Relaxed structures: Mn6InGaC2

In Mn6InGaC2, the spins of the Mn atoms were started parallel, alternating in sign from one plane of Mn to the next, or absent. The atoms, the lattice and the sizes of the moments relaxed in each state.

Mn6InGaC2 (Fm-3m), spins ferromagnetic, relaxed in PBEsol (VASP):
{"group": "Fm-3m", "cell": {"a": 7.625}, "sites": [["C", "8c", 0.25, 0.25, 0.25], ["Ga", "4a", 0, 0, 0], ["In", "4b", 0, 0, 0.5], ["Mn", "24d", 0, 0.25, 0.25]]}

Mn6InGaC2 (Fm-3m), spins ferromagnetic, relaxed in r2SCAN (GPAW) (doubtful):
{"group": "Fm-3m", "cell": {"a": 8.07}, "sites": [["C", "8c", 0.25, 0.25, 0.25], ["Ga", "4a", 0, 0, 0], ["In", "4b", 0, 0, 0.5], ["Mn", "24d", 0, 0.25, 0.25]]}

Mn6InGaC2 (started in Fm-3m), spins alternating (111) planes, relaxed in PBEsol (VASP):
{"group": "R-3m", "cell": {"a": 5.335, "c": 13.638}, "sites": [["C", "6c", 0, 0, 0.25], ["Ga", "3b", 0, 0, 0.5], ["In", "3a", 0, 0, 0], ["Mn", "9d", 0, 0.5, 0.5], ["Mn", "9e", 0, 0.5, 0]]}

Mn6InGaC2 (Fm-3m), no spin, relaxed in PBEsol (VASP):
{"group": "Fm-3m", "cell": {"a": 7.574}, "sites": [["C", "8c", 0.25, 0.25, 0.25], ["Ga", "4a", 0, 0, 0], ["In", "4b", 0, 0, 0.5], ["Mn", "24d", 0, 0.25, 0.25]]}

Mn6InGaC2 (Fm-3m), no spin, relaxed in r2SCAN (GPAW):
{"group": "Fm-3m", "cell": {"a": 7.63}, "sites": [["C", "8c", 0.25, 0.25, 0.25], ["Ga", "4a", 0, 0, 0], ["In", "4b", 0, 0, 0.5], ["Mn", "24d", 0, 0.25, 0.25]]}
